Relaxed structures: IrWO5

A uniaxial stress strained IrWO5 along [010]. Positive strain is tensile. Indices refer to the conventional cell of the ordered crystal (Amm2). The atoms and the rest of the lattice relaxed, so that the only stress is the imposed one.

IrWO5 (Amm2), -2% uniaxial strain along [010], relaxed in r2SCAN:
{"group": "Amm2", "cell": {"a": 3.762, "b": 3.842, "c": 12.426}, "sites": [["Ir", "2a", 0, 0, 0.1511], ["O", "2a", 0, 0, 0.3177], ["O", "2a", 0, 0, 0.6859], ["O", "2a", 0, 0, 0.9949], ["O", "2b", 0.5, 0, 0.1521], ["O", "2b", 0.5, 0, 0.8465], ["W", "2a", 0, 0, 0.8517]]}

IrWO5 (Amm2), -2% uniaxial strain along [010], relaxed in PBEsol:
{"group": "Amm2", "cell": {"a": 3.759, "b": 3.834, "c": 12.405}, "sites": [["Ir", "2a", 0, 0, 0.1507], ["O", "2a", 0, 0, 0.317], ["O", "2a", 0, 0, 0.6856], ["O", "2a", 0, 0, 0.9956], ["O", "2b", 0.5, 0, 0.1526], ["O", "2b", 0.5, 0, 0.8469], ["W", "2a", 0, 0, 0.8515]]}

IrWO5 (Amm2), -1% uniaxial strain along [010], relaxed in r2SCAN:
{"group": "Amm2", "cell": {"a": 3.761, "b": 3.881, "c": 12.384}, "sites": [["Ir", "2a", 0, 0, 0.1514], ["O", "2a", 0, 0, 0.3188], ["O", "2a", 0, 0, 0.6856], ["O", "2a", 0, 0, 0.9948], ["O", "2b", 0.5, 0, 0.1526], ["O", "2b", 0.5, 0, 0.8458], ["W", "2a", 0, 0, 0.8511]]}

IrWO5 (Amm2), -1% uniaxial strain along [010], relaxed in PBEsol:
{"group": "Amm2", "cell": {"a": 3.758, "b": 3.873, "c": 12.362}, "sites": [["Ir", "2a", 0, 0, 0.1511], ["O", "2a", 0, 0, 0.3182], ["O", "2a", 0, 0, 0.6852], ["O", "2a", 0, 0, 0.9954], ["O", "2b", 0.5, 0, 0.1532], ["O", "2b", 0.5, 0, 0.8461], ["W", "2a", 0, 0, 0.8508]]}

IrWO5 (Amm2), +1% uniaxial strain along [010], relaxed in r2SCAN:
{"group": "Amm2", "cell": {"a": 3.758, "b": 3.959, "c": 12.309}, "sites": [["Ir", "2a", 0, 0, 0.1522], ["O", "2a", 0, 0, 0.3206], ["O", "2a", 0, 0, 0.6849], ["O", "2a", 0, 0, 0.9945], ["O", "2b", 0.5, 0, 0.1535], ["O", "2b", 0.5, 0, 0.8444], ["W", "2a", 0, 0, 0.8499]]}

IrWO5 (Amm2), +1% uniaxial strain along [010], relaxed in PBEsol:
{"group": "Amm2", "cell": {"a": 3.755, "b": 3.951, "c": 12.284}, "sites": [["Ir", "2a", 0, 0, 0.1519], ["O", "2a", 0, 0, 0.3203], ["O", "2a", 0, 0, 0.6844], ["O", "2a", 0, 0, 0.9951], ["O", "2b", 0.5, 0, 0.1541], ["O", "2b", 0.5, 0, 0.8447], ["W", "2a", 0, 0, 0.8496]]}

IrWO5 (Amm2), +2% uniaxial strain along [010], relaxed in r2SCAN:
{"group": "Amm2", "cell": {"a": 3.757, "b": 3.999, "c": 12.277}, "sites": [["Ir", "2a", 0, 0, 0.1526], ["O", "2a", 0, 0, 0.3214], ["O", "2a", 0, 0, 0.6846], ["O", "2a", 0, 0, 0.9944], ["O", "2b", 0.5, 0, 0.1538], ["O", "2b", 0.5, 0, 0.8439], ["W", "2a", 0, 0, 0.8494]]}

IrWO5 (Amm2), +2% uniaxial strain along [010], relaxed in PBEsol:
{"group": "Amm2", "cell": {"a": 3.754, "b": 3.99, "c": 12.248}, "sites": [["Ir", "2a", 0, 0, 0.1523], ["O", "2a", 0, 0, 0.3211], ["O", "2a", 0, 0, 0.684], ["O", "2a", 0, 0, 0.9951], ["O", "2b", 0.5, 0, 0.1544], ["O", "2b", 0.5, 0, 0.8441], ["W", "2a", 0, 0, 0.849]]}

IrWO5 (Amm2), +2% uniaxial strain along [010], other dimensions held, relaxed in r2SCAN:
{"group": "Amm2", "cell": {"a": 3.76, "b": 3.999, "c": 12.347}, "sites": [["Ir", "2a", 0, 0, 0.1525], ["O", "2a", 0, 0, 0.3205], ["O", "2a", 0, 0, 0.6853], ["O", "2a", 0, 0, 0.9942], ["O", "2b", 0.5, 0, 0.1534], ["O", "2b", 0.5, 0, 0.8443], ["W", "2a", 0, 0, 0.8497]]}

IrWO5 (Amm2), +2% uniaxial strain along [010], other dimensions held, relaxed in PBEsol:
{"group": "Amm2", "cell": {"a": 3.756, "b": 3.99, "c": 12.323}, "sites": [["Ir", "2a", 0, 0, 0.1521], ["O", "2a", 0, 0, 0.3201], ["O", "2a", 0, 0, 0.6848], ["O", "2a", 0, 0, 0.9949], ["O", "2b", 0.5, 0, 0.154], ["O", "2b", 0.5, 0, 0.8446], ["W", "2a", 0, 0, 0.8494]]}
